Relaxed structures: Ta4NbN5

One point defect at a time was put into Ta4NbN5: Ta vacancy (site 2 of 2); Nb-on-Ta antisite (site 2 of 2); H interstitial. The perfect cell has 40 atoms. Its lattice was held, and the atoms relaxed.

A neutral Ta vacancy (site 2 of 2) in Ta4NbN5 (P-6m2), 40-atom cell, relaxed in r2SCAN (VASP):
{"group": "P3m1", "cell": {"a": 5.886, "c": 14.433}, "sites": [["N", "1b", "1/3", "2/3", 0.1008], ["N", "1b", "1/3", "2/3", 0.3039], ["N", "1b", "1/3", "2/3", 0.4961], ["N", "1b", "1/3", "2/3", 0.6998], ["N", "1b", "1/3", "2/3", 0.8993], ["N", "3d", 0.3311, 0.1656, 0.1029], ["N", "3d", 0.3315, 0.1657, 0.6979], ["N", "3d", 0.3321, 0.1661, 0.8993], ["N", "3d", 0.3495, 0.1748, 0.5007], ["N", "3d", 0.3497, 0.1748, 0.2993], ["Nb", "1a", 0, 0, 0.002], ["Nb", "3d", 0.0001, 0.5001, 0.0008], ["Ta", "1a", 0, 0, 0.2106], ["Ta", "1a", 0, 0, 0.5894], ["Ta", "1a", 0, 0, 0.7982], ["Ta", "3d", 0.0002, 0.5001, 0.7994], ["Ta", "3d", 0.5014, 0.0029, 0.2009], ["Ta", "3d", 0.5014, 0.0029, 0.5989], ["Ta", "3d", 0.5069, 0.0138, 0.3999]]}

A neutral Ta vacancy (site 2 of 2) in Ta4NbN5 (P-6m2), 40-atom cell, relaxed in PBEsol (VASP):
{"group": "P3m1", "cell": {"a": 5.855, "c": 14.351}, "sites": [["N", "1b", "1/3", "2/3", 0.1005], ["N", "1b", "1/3", "2/3", 0.3031], ["N", "1b", "1/3", "2/3", 0.4968], ["N", "1b", "1/3", "2/3", 0.6999], ["N", "1b", "1/3", "2/3", 0.8996], ["N", "3d", 0.331, 0.1655, 0.1026], ["N", "3d", 0.3314, 0.1657, 0.698], ["N", "3d", 0.3321, 0.166, 0.8996], ["N", "3d", 0.3499, 0.175, 0.5008], ["N", "3d", 0.3501, 0.175, 0.299], ["Nb", "1a", 0, 0, 0.002], ["Nb", "3d", 0.0001, 0.5001, 0.0008], ["Ta", "1a", 0, 0, 0.2103], ["Ta", "1a", 0, 0, 0.5897], ["Ta", "1a", 0, 0, 0.7983], ["Ta", "3d", 0.0002, 0.5001, 0.7995], ["Ta", "3d", 0.5014, 0.0027, 0.2009], ["Ta", "3d", 0.5014, 0.0027, 0.5989], ["Ta", "3d", 0.5059, 0.0117, 0.3999]]}

A neutral Nb-on-Ta antisite (site 2 of 2) in Ta4NbN5 (P-6m2), 40-atom cell, relaxed in r2SCAN (VASP):
{"group": "P3m1", "cell": {"a": 5.886, "c": 14.433}, "sites": [["N", "1b", "1/3", "2/3", 0.1006], ["N", "1b", "1/3", "2/3", 0.3002], ["N", "1b", "1/3", "2/3", 0.4998], ["N", "1b", "1/3", "2/3", 0.7], ["N", "1b", "1/3", "2/3", 0.8993], ["N", "3d", 0.3333, 0.1666, 0.8993], ["N", "3d", 0.3333, 0.1666, 0.1007], ["N", "3d", 0.3333, 0.1666, 0.6999], ["N", "3d", 0.3354, 0.1677, 0.5002], ["N", "3d", 0.3354, 0.1677, 0.2998], ["Nb", "1a", 0, 0, 0.0001], ["Nb", "1a", 0, 0, 0.3999], ["Nb", "3d", 0, 0.5, 0], ["Ta", "1a", 0, 0, 0.2002], ["Ta", "1a", 0, 0, 0.5997], ["Ta", "1a", 0, 0, 0.8001], ["Ta", "3d", 0, 0.5, 0.8002], ["Ta", "3d", 0.5, 0, 0.6001], ["Ta", "3d", 0.5, 0, 0.1998], ["Ta", "3d", 0.5005, 0.0009, 0.3999]]}

A neutral Nb-on-Ta antisite (site 2 of 2) in Ta4NbN5 (P-6m2), 40-atom cell, relaxed in PBEsol (VASP):
{"group": "P3m1", "cell": {"a": 5.855, "c": 14.351}, "sites": [["N", "1b", "1/3", "2/3", 0.1003], ["N", "1b", "1/3", "2/3", 0.3001], ["N", "1b", "1/3", "2/3", 0.4998], ["N", "1b", "1/3", "2/3", 0.7001], ["N", "1b", "1/3", "2/3", 0.8996], ["N", "3d", 0.3332, 0.1666, 0.1004], ["N", "3d", 0.3332, 0.1666, 0.8996], ["N", "3d", 0.3333, 0.1666, 0.7], ["N", "3d", 0.335, 0.1675, 0.2998], ["N", "3d", 0.335, 0.1675, 0.5001], ["Nb", "1a", 0, 0, 0.0001], ["Nb", "1a", 0, 0, 0.3999], ["Nb", "3d", 0.5, 0, 0], ["Ta", "1a", 0, 0, 0.2001], ["Ta", "1a", 0, 0, 0.5997], ["Ta", "1a", 0, 0, 0.8002], ["Ta", "3d", 0, 0.5, 0.1997], ["Ta", "3d", 0, 0.5, 0.6001], ["Ta", "3d", 0.5, 0, 0.8003], ["Ta", "3d", 0.5004, 0.0008, 0.3999]]}

A neutral H interstitial in Ta4NbN5 (P-6m2), 40-atom cell, relaxed in r2SCAN (VASP):
{"group": "P3m1", "cell": {"a": 5.886, "c": 14.433}, "sites": [["H", "1b", "1/3", "2/3", 0.8002], ["N", "1a", 0, 0, 0.102], ["N", "1a", 0, 0, 0.3016], ["N", "1a", 0, 0, 0.5018], ["N", "1a", 0, 0, 0.7024], ["N", "1a", 0, 0, 0.8996], ["N", "3d", 0.0001, 0.5, 0.3016], ["N", "3d", 0.0003, 0.5002, 0.1022], ["N", "3d", 0.0003, 0.5002, 0.5017], ["N", "3d", 0.5021, 0.0043, 0.9011], ["N", "3d", 0.5022, 0.0044, 0.7008], ["Nb", "1c", "2/3", "1/3", 0.002], ["Nb", "3d", 0.1669, 0.3338, 0.0018], ["Ta", "1c", "2/3", "1/3", 0.2014], ["Ta", "1c", "2/3", "1/3", 0.4012], ["Ta", "1c", "2/3", "1/3", 0.601], ["Ta", "1c", "2/3", "1/3", 0.8017], ["Ta", "3d", 0.1616, 0.3232, 0.8017], ["Ta", "3d", 0.1666, 0.3333, 0.4013], ["Ta", "3d", 0.1666, 0.3333, 0.2013], ["Ta", "3d", 0.1669, 0.3338, 0.6013]]}

A neutral H interstitial in Ta4NbN5 (P-6m2), 40-atom cell, relaxed in PBEsol (VASP):
{"group": "P3m1", "cell": {"a": 5.855, "c": 14.351}, "sites": [["H", "1b", "1/3", "2/3", 0.7996], ["N", "1a", 0, 0, 0.1017], ["N", "1a", 0, 0, 0.3014], ["N", "1a", 0, 0, 0.5018], ["N", "1a", 0, 0, 0.7022], ["N", "1a", 0, 0, 0.9003], ["N", "3d", 0.0001, 0.5, 0.3014], ["N", "3d", 0.0003, 0.5002, 0.1019], ["N", "3d", 0.0004, 0.5002, 0.5017], ["N", "3d", 0.502, 0.0041, 0.9015], ["N", "3d", 0.5021, 0.0043, 0.7009], ["Nb", "1c", "2/3", "1/3", 0.0019], ["Nb", "3d", 0.1669, 0.3338, 0.0017], ["Ta", "1c", "2/3", "1/3", 0.2013], ["Ta", "1c", "2/3", "1/3", 0.4012], ["Ta", "1c", "2/3", "1/3", 0.6011], ["Ta", "1c", "2/3", "1/3", 0.8018], ["Ta", "3d", 0.1617, 0.3234, 0.8019], ["Ta", "3d", 0.1666, 0.3333, 0.4013], ["Ta", "3d", 0.1666, 0.3333, 0.2012], ["Ta", "3d", 0.1669, 0.3338, 0.6014]]}
